Relaxed structures: Ti2ZrCN2

Films of Ti2ZrCN2 with (11-20) faces were cut to different thicknesses. Each has the bulk's composition, and bare surfaces. The in-plane lattice was held at the bulk's, and all atoms relaxed.

The (11-20) surface of Ti2ZrCN2 (P3m1), 4.6 Å film, relaxed in PBEsol (Quantum ESPRESSO):
18
Lattice="7.5351 0 0 0 5.3526 0 0 0 16.0923" pbc="T T F"
C 3.95 2.806 6.426
Zr 2.448 0.789 6.514
N 6.34 0.939 6.609
N 1.121 4.421 6.555
Ti 7.427 2.599 6.726
Ti 5.108 4.526 6.694
C 3.813 0.051 8.046
N 1.19 1.708 8.046
Ti 5.014 1.844 8.046
Zr 2.511 3.513 8.046
N 6.278 3.585 8.046
Ti 7.525 5.312 8.046
Ti 7.427 2.599 9.367
Ti 5.108 4.526 9.398
N 6.34 0.939 9.483
N 1.121 4.421 9.537
Zr 2.448 0.789 9.578
C 3.95 2.806 9.666

The (11-20) surface of Ti2ZrCN2 (P3m1), 6.2 Å film, relaxed in PBEsol (Quantum ESPRESSO):
24
Lattice="7.5351 0 0 0 5.3526 0 0 0 17.6384" pbc="T T F"
C 3.903 2.727 6.449
Zr 2.498 0.875 6.493
N 1.06 4.381 6.549
N 6.335 0.908 6.67
Ti 5.108 4.477 6.749
Ti 7.475 2.671 6.782
Ti 5.025 1.813 7.932
Ti 7.524 5.343 7.939
C 3.839 0.03 7.961
N 1.185 1.746 7.974
Zr 2.51 3.56 7.984
N 6.284 3.584 8.049
N 6.284 0.908 9.59
Zr 2.51 0.884 9.654
C 3.839 2.706 9.677
Ti 7.524 2.666 9.7
N 1.185 4.422 9.664
Ti 5.025 4.49 9.706
Ti 5.108 1.801 10.889
Ti 7.475 5.347 10.857
N 6.335 3.584 10.968
N 1.06 1.705 11.089
Zr 2.498 3.552 11.145
C 3.903 0.051 11.189

The (11-20) surface of Ti2ZrCN2 (P3m1), 7.7 Å film, relaxed in PBEsol (Quantum ESPRESSO):
30
Lattice="7.5351 0 0 0 5.3526 0 0 0 19.1846" pbc="T T F"
C 3.92 2.726 6.449
Zr 2.494 0.866 6.495
N 1.066 4.408 6.578
N 6.337 0.906 6.679
Ti 5.13 4.481 6.743
Ti 7.445 2.656 6.787
C 3.842 0.033 7.97
N 1.172 1.75 7.978
Ti 5.024 1.811 8.001
Zr 2.524 3.556 7.961
Ti 7.512 5.343 7.982
N 6.286 3.578 8.083
Zr 2.503 0.887 9.592
N 6.303 0.906 9.592
C 3.86 2.693 9.592
Ti 7.478 2.657 9.592
N 1.154 4.426 9.592
Ti 5.064 4.492 9.592
N 6.286 3.578 11.101
C 3.842 0.033 11.215
N 1.172 1.75 11.207
Ti 5.024 1.811 11.183
Zr 2.524 3.556 11.223
Ti 7.512 5.343 11.203
Ti 7.445 2.656 12.397
Ti 5.13 4.481 12.441
N 6.337 0.906 12.506
N 1.066 4.408 12.607
Zr 2.494 0.866 12.689
C 3.92 2.726 12.736

The (11-20) surface of Ti2ZrCN2 (P3m1), 9.3 Å film, relaxed in PBEsol (Quantum ESPRESSO):
36
Lattice="7.5351 0 0 0 5.3526 0 0 0 20.7307" pbc="T T F"
C 3.921 2.721 6.441
Zr 2.479 0.877 6.471
N 1.061 4.412 6.568
N 6.334 0.898 6.674
Ti 5.142 4.482 6.728
Ti 7.453 2.659 6.756
Zr 2.527 3.559 7.949
C 3.85 0.027 7.956
N 1.165 1.759 7.995
Ti 5.021 1.807 7.976
Ti 7.517 5.344 7.984
N 6.287 3.577 8.09
Zr 2.507 0.891 9.57
N 6.31 0.9 9.619
C 3.869 2.688 9.586
Ti 7.478 2.666 9.58
N 1.135 4.437 9.592
Ti 5.063 4.468 9.625
C 3.869 0.012 11.145
N 1.135 1.761 11.139
Ti 5.063 1.792 11.106
N 6.31 3.577 11.111
Zr 2.507 3.567 11.161
Ti 7.478 5.342 11.151
N 6.287 0.901 12.641
Ti 7.517 2.668 12.746
N 1.165 4.435 12.736
Zr 2.527 0.883 12.782
C 3.85 2.704 12.775
Ti 5.021 4.484 12.755
Ti 5.142 1.805 14.003
Ti 7.453 5.335 13.975
N 6.334 3.574 14.056
N 1.061 1.736 14.163
C 3.921 0.044 14.29
Zr 2.479 3.553 14.26
